Relaxed structures: Ga4TeSeS2

In Ga4TeSeS2, one Ga atom in 16 (site 4 of 4) was replaced by Al, Si or Sn. All runs used one cell of 32 atoms, in which the atoms and the lattice relaxed.

Ga4TeSeS2 (P3m1), relaxed in PBE+D3(BJ) (GPAW):
{"group": "P3m1", "cell": {"a": 3.777, "c": 15.938}, "sites": [["Ga", "1a", 0, 0, 0.1834], ["Ga", "1a", 0, 0, 0.3375], ["Ga", "1c", "2/3", "1/3", 0.6593], ["Ga", "1c", "2/3", "1/3", 0.8127], ["S", "1a", 0, 0, 0.5956], ["S", "1c", "2/3", "1/3", 0.4008], ["Se", "1c", "2/3", "1/3", 0.1088], ["Te", "1a", 0, 0, 0.9019]]}

Al substituting for Ga (site 4 of 4) in Ga4TeSeS2 (P3m1), 1 in 16, relaxed in PBE+D3(BJ) (GPAW):
{"group": "P3m1", "cell": {"a": 7.549, "c": 15.943}, "sites": [["Al", "1a", 0, 0, 0.3491], ["Ga", "1a", 0, 0, 0.1929], ["Ga", "1c", "2/3", "1/3", 0.6625], ["Ga", "1c", "2/3", "1/3", 0.8165], ["Ga", "3d", 0.0022, 0.5011, 0.1855], ["Ga", "3d", 0.1668, 0.3336, 0.8165], ["Ga", "3d", 0.1669, 0.3337, 0.6625], ["Ga", "3d", 0.5011, 0.0022, 0.3389], ["S", "1a", 0, 0, 0.5993], ["S", "1c", "2/3", "1/3", 0.4043], ["S", "3d", 0.1662, 0.3323, 0.4039], ["S", "3d", 0.5, 0, 0.599], ["Se", "1a", 0, 0, 0.8909], ["Se", "3d", 0.5, 0, 0.8912], ["Te", "1c", "2/3", "1/3", 0.0979], ["Te", "3d", 0.1645, 0.329, 0.098]]}

Si substituting for Ga (site 4 of 4) in Ga4TeSeS2 (P3m1), 1 in 16, spin-polarized, relaxed in PBE+D3(BJ) (GPAW):
{"group": "P3m1", "cell": {"a": 7.568, "c": 15.804}, "sites": [["Ga", "1a", 0, 0, 0.1907], ["Ga", "1c", "2/3", "1/3", 0.6609], ["Ga", "1c", "2/3", "1/3", 0.8169], ["Ga", "3d", 0.1666, 0.3331, 0.8175], ["Ga", "3d", 0.1667, 0.3333, 0.6619], ["Ga", "3d", 0.5038, 0.0075, 0.186], ["Ga", "3d", 0.5068, 0.0136, 0.3409], ["S", "1a", 0, 0, 0.5984], ["S", "1c", "2/3", "1/3", 0.4127], ["S", "3d", 0.0011, 0.5005, 0.5974], ["S", "3d", 0.1568, 0.3137, 0.4012], ["Se", "1a", 0, 0, 0.8926], ["Se", "3d", 0, 0.5, 0.8924], ["Si", "1a", 0, 0, 0.3455], ["Te", "1c", "2/3", "1/3", 0.0909], ["Te", "3d", 0.1658, 0.3316, 0.0997]]}

Sn substituting for Ga (site 4 of 4) in Ga4TeSeS2 (P3m1), 1 in 16, relaxed in PBE+D3(BJ) (GPAW):
{"group": "P3m1", "cell": {"a": 7.615, "c": 15.873}, "sites": [["Ga", "1a", 0, 0, 0.1712], ["Ga", "1c", "2/3", "1/3", 0.6621], ["Ga", "1c", "2/3", "1/3", 0.8169], ["Ga", "3d", 0.1663, 0.3326, 0.8176], ["Ga", "3d", 0.1664, 0.3328, 0.6625], ["Ga", "3d", 0.5017, 0.0034, 0.3425], ["Ga", "3d", 0.5017, 0.0034, 0.1875], ["S", "1a", 0, 0, 0.5991], ["S", "1c", "2/3", "1/3", 0.4071], ["S", "3d", 0.0001, 0.5001, 0.5998], ["S", "3d", 0.1726, 0.3453, 0.4096], ["Se", "1a", 0, 0, 0.8922], ["Se", "3d", 0.5003, 0.0007, 0.8913], ["Sn", "1a", 0, 0, 0.3398], ["Te", "1c", "2/3", "1/3", 0.0961], ["Te", "3d", 0.1721, 0.3441, 0.0946]]}
